Relaxed structures: EuMg2Sb2

In EuMg2Sb2, one Eu atom in 6 was replaced by Y, La or Yb. All runs used one cell of 30 atoms, in which the atoms and the lattice relaxed.

Y substituting for Eu in EuMg2Sb2 (P-3m1), 1 in 6, spin-polarized, relaxed in PBEsol:
{"group": "P-31m", "cell": {"a": 8.074, "c": 14.855}, "sites": [["Eu", "1b", 0, 0, 0.5], ["Eu", "2c", "1/3", "2/3", 0], ["Eu", "2d", "1/3", "2/3", 0.5], ["Mg", "6k", 0, 0.3304, 0.6841], ["Mg", "6k", 0, 0.3376, 0.1811], ["Sb", "6k", 0, 0.3265, 0.8804], ["Sb", "6k", 0, 0.3352, 0.3756], ["Y", "1a", 0, 0, 0]]}

Y substituting for Eu in EuMg2Sb2 (P-3m1), 1 in 6, spin-polarized, relaxed in r2SCAN:
{"group": "P-31m", "cell": {"a": 8.127, "c": 15.208}, "sites": [["Eu", "1b", 0, 0, 0.5], ["Eu", "2c", "1/3", "2/3", 0], ["Eu", "2d", "1/3", "2/3", 0.5], ["Mg", "6k", 0, 0.3301, 0.6859], ["Mg", "6k", 0, 0.3376, 0.1817], ["Sb", "6k", 0, 0.3257, 0.8779], ["Sb", "6k", 0, 0.3353, 0.3717], ["Y", "1a", 0, 0, 0]]}

La substituting for Eu in EuMg2Sb2 (P-3m1), 1 in 6, spin-polarized, relaxed in PBEsol:
{"group": "P-31m", "cell": {"a": 8.095, "c": 14.968}, "sites": [["Eu", "1b", 0, 0, 0.5], ["Eu", "2c", "1/3", "2/3", 0], ["Eu", "2d", "1/3", "2/3", 0.5], ["La", "1a", 0, 0, 0], ["Mg", "6k", 0, 0.3331, 0.6822], ["Mg", "6k", 0, 0.3339, 0.1836], ["Sb", "6k", 0, 0.3331, 0.8769], ["Sb", "6k", 0, 0.3334, 0.3768]]}

La substituting for Eu in EuMg2Sb2 (P-3m1), 1 in 6, spin-polarized, relaxed in r2SCAN:
{"group": "P-31m", "cell": {"a": 8.149, "c": 15.332}, "sites": [["Eu", "1b", 0, 0, 0.5], ["Eu", "2c", "1/3", "2/3", 0], ["Eu", "2d", "1/3", "2/3", 0.5], ["La", "1a", 0, 0, 0], ["Mg", "6k", 0, 0.3326, 0.6841], ["Mg", "6k", 0, 0.3346, 0.1843], ["Sb", "6k", 0, 0.3319, 0.8743], ["Sb", "6k", 0, 0.3337, 0.373]]}

Yb substituting for Eu in EuMg2Sb2 (P-3m1), 1 in 6, spin-polarized, relaxed in PBEsol:
{"group": "P-31m", "cell": {"a": 8.076, "c": 14.944}, "sites": [["Eu", "1b", 0, 0, 0.5], ["Eu", "2c", "1/3", "2/3", 0], ["Eu", "2d", "1/3", "2/3", 0.5], ["Mg", "6k", 0, 0.3318, 0.6845], ["Mg", "6k", 0, 0.3356, 0.1822], ["Sb", "6k", 0, 0.3292, 0.8794], ["Sb", "6k", 0, 0.3343, 0.3765], ["Yb", "1a", 0, 0, 0]]}

Yb substituting for Eu in EuMg2Sb2 (P-3m1), 1 in 6, spin-polarized, relaxed in r2SCAN:
{"group": "P-31m", "cell": {"a": 8.128, "c": 15.334}, "sites": [["Eu", "1b", 0, 0, 0.5], ["Eu", "2c", "1/3", "2/3", 0], ["Eu", "2d", "1/3", "2/3", 0.5], ["Mg", "6k", 0, 0.3317, 0.6862], ["Mg", "6k", 0, 0.3355, 0.1832], ["Sb", "6k", 0, 0.3289, 0.8762], ["Sb", "6k", 0, 0.3343, 0.3728], ["Yb", "1a", 0, 0, 0]]}
